Relaxed structures: Ti4S2Se3Te3

In Ti4S2Se3Te3, one Te atom in 9 (site 3 of 3) was replaced by As, Br or Sb. All runs used one cell of 36 atoms, in which the atoms and the lattice relaxed.

As substituting for Te (site 3 of 3) in Ti4S2Se3Te3 (P3m1), 1 in 9, relaxed in PBE+D3(BJ):
{"group": "P31m", "cell": {"a": 5.972, "c": 25.61}, "sites": [["As", "1a", 0, 0, 0.5657], ["S", "3c", 0, 0.6662, 0.8118], ["S", "3c", 0, 0.6667, 0.4439], ["Se", "1a", 0, 0, 0.0478], ["Se", "1a", 0, 0, 0.7004], ["Se", "2b", "1/3", "2/3", 0.0478], ["Se", "2b", "1/3", "2/3", 0.6979], ["Se", "3c", 0, 0.6669, 0.9316], ["Te", "1a", 0, 0, 0.184], ["Te", "2b", "1/3", "2/3", 0.184], ["Te", "2b", "1/3", "2/3", 0.5608], ["Te", "3c", 0, 0.667, 0.3154], ["Ti", "1a", 0, 0, 0.3925], ["Ti", "1a", 0, 0, 0.8663], ["Ti", "2b", "1/3", "2/3", 0.3922], ["Ti", "2b", "1/3", "2/3", 0.8661], ["Ti", "3c", 0, 0.6666, 0.1073], ["Ti", "3c", 0, 0.6731, 0.6387]]}

Br substituting for Te (site 3 of 3) in Ti4S2Se3Te3 (P3m1), 1 in 9, relaxed in PBE+D3(BJ):
{"group": "P31m", "cell": {"a": 6.026, "c": 25.399}, "sites": [["Br", "1a", 0, 0, 0.5711], ["S", "3c", 0, 0.6666, 0.8108], ["S", "3c", 0, 0.6679, 0.4442], ["Se", "1a", 0, 0, 0.0476], ["Se", "1a", 0, 0, 0.6991], ["Se", "2b", "1/3", "2/3", 0.0476], ["Se", "2b", "1/3", "2/3", 0.698], ["Se", "3c", 0, 0.6666, 0.9308], ["Te", "1a", 0, 0, 0.1838], ["Te", "2b", "1/3", "2/3", 0.1838], ["Te", "2b", "1/3", "2/3", 0.5626], ["Te", "3c", 0, 0.6664, 0.3156], ["Ti", "1a", 0, 0, 0.393], ["Ti", "1a", 0, 0, 0.8651], ["Ti", "2b", "1/3", "2/3", 0.3926], ["Ti", "2b", "1/3", "2/3", 0.8652], ["Ti", "3c", 0, 0.6663, 0.6385], ["Ti", "3c", 0, 0.6667, 0.107]]}

Sb substituting for Te (site 3 of 3) in Ti4S2Se3Te3 (P3m1), 1 in 9, relaxed in PBE+D3(BJ):
{"group": "P31m", "cell": {"a": 5.969, "c": 25.761}, "sites": [["S", "3c", 0, 0.6666, 0.8128], ["S", "3c", 0, 0.6667, 0.4418], ["Sb", "1a", 0, 0, 0.5563], ["Se", "1a", 0, 0, 0.0476], ["Se", "1a", 0, 0, 0.7012], ["Se", "2b", "1/3", "2/3", 0.0476], ["Se", "2b", "1/3", "2/3", 0.7017], ["Se", "3c", 0, 0.6667, 0.9319], ["Te", "1a", 0, 0, 0.1831], ["Te", "2b", "1/3", "2/3", 0.1831], ["Te", "2b", "1/3", "2/3", 0.5637], ["Te", "3c", 0, 0.6663, 0.3138], ["Ti", "1a", 0, 0, 0.3896], ["Ti", "1a", 0, 0, 0.8669], ["Ti", "2b", "1/3", "2/3", 0.3904], ["Ti", "2b", "1/3", "2/3", 0.867], ["Ti", "3c", 0, 0.6667, 0.1068], ["Ti", "3c", 0, 0.6669, 0.6424]]}
